MnSTe (P-6m2)

This crystal was derived from ReSTe (P-6m2; itself made from MoS2 by substitution) by replacing Re by Mn.

We optimised the atoms and lattice with plane-wave rev-vdW-DF2 in VASP, keeping the symmetry. We then ran r2SCAN (VASP) on the result.

Computing times, on virtual CPUs of a shared server
Method | k-points | One run
rev-vdW-DF2 (VASP) | 12×12×3 | 4 min on 6 CPUs
r2SCAN (VASP) | 12×12×3 | 8.8 min on 2 CPUs
One run is the wall time to compute the 6-atom cell from scratch, at fixed geometry with those k-points, plus any analysis of its bands, orbitals and charges, which differs between methods.

The density of states is a broadened average over interpolated bands, and can be 20% or more from the value at the Fermi level itself. The formation energy's elemental references include antiferromagnetic fcc Mn and the S8 molecule. The spins were started parallel, and another order may lie lower.

The crystal is hexagonal (P-6m2). Its primitive cell in POSCAR format:
MnSTe
1.0
3.3137 0 0
-1.6569 2.8697 0
0 0 12.2042
S Te Mn
2 2 2
Direct
0.3333 0.6667 0.1098
0.3333 0.6667 0.8902
0.6667 0.3333 0.3587
0.6667 0.3333 0.6413
0.6667 0.3333 0
0.3333 0.6667 0.5

Property | Method and value
Formation energy (eV/atom) | rev-vdW-DF2 gives −0.283
Spin moment per atom (μB) | rev-vdW-DF2 gives 0.40, r2SCAN gives 0.96
Volume per atom (Å³) | rev-vdW-DF2 gives 19.34
Density of states at E_F (states/eV per atom) | rev-vdW-DF2 gives 0.64, r2SCAN gives 0.40

It has no band gap in rev-vdW-DF2, and the states at the Fermi level are mainly Mn d.